Relaxed structures: Ta2NbAl9

One point defect at a time was put into Ta2NbAl9: Al vacancy (site 2 of 4); Ta vacancy. The perfect cell has 24 atoms. Its lattice was held, and the atoms relaxed.

A neutral Al vacancy (site 2 of 4) in Ta2NbAl9 (C2/m), 24-atom cell, relaxed in LDA (VASP):
23
Lattice="6.8461 -2.6878 -0.0192 -0.5003 5.3756 4.9947 -0.5003 -5.3756 4.9947" pbc="T T T"
Al 4.508 -1.348 0.843
Ta 2.12 -0.048 1.606
Al 6.579 -4.017 2.456
Al -0.159 1.343 2.578
Al 4.242 -5.358 3.327
Ta 4.233 -2.67 3.32
Al 4.141 0.043 3.342
Al 1.857 -1.239 4.146
Al 1.872 -4.028 4.156
Al -0.5 -5.362 4.998
Nb -0.485 -2.674 5.002
Al -0.416 0.044 4.954
Nb 6.283 0.031 4.983
Al 3.87 1.346 5.738
Al 3.993 -4.024 5.812
Al 3.961 -1.336 5.808
Al 1.616 2.629 6.577
Al 1.603 -2.75 6.741
Ta 1.61 -0.049 6.7
Al -0.747 -1.354 7.501
Al -0.749 1.342 7.486
Ta 3.779 -2.658 8.295
Al 1.377 -1.46 9.159

A neutral Ta vacancy in Ta2NbAl9 (C2/m), 24-atom cell, relaxed in LDA (VASP):
23
Lattice="6.8461 -2.6878 -0.0192 -0.5003 5.3756 4.9947 -0.5003 -5.3756 4.9947" pbc="T T T"
Al 0.104 -0.007 0.083
Al 4.498 -1.372 0.805
Al 2.115 -2.574 1.659
Al 6.588 -4.047 2.476
Al 6.579 -1.32 2.495
Al 4.13 0.006 3.234
Al 4.203 -5.378 3.338
Ta 4.239 -2.678 3.327
Al 1.868 -4.025 4.12
Al 1.865 -1.35 4.188
Al 1.869 1.352 4.19
Nb 6.335 -5.383 4.968
Al -0.472 0.003 4.975
Nb -0.495 2.692 4.984
Al 3.984 -4.013 5.818
Al 3.98 -1.33 5.829
Al 3.988 1.334 5.809
Al 1.609 -2.801 6.654
Ta 1.613 0 6.65
Al 6.089 -4.02 7.481
Al 6.094 -1.361 7.46
Ta 3.73 -2.694 8.324
Al 1.367 -1.351 9.114
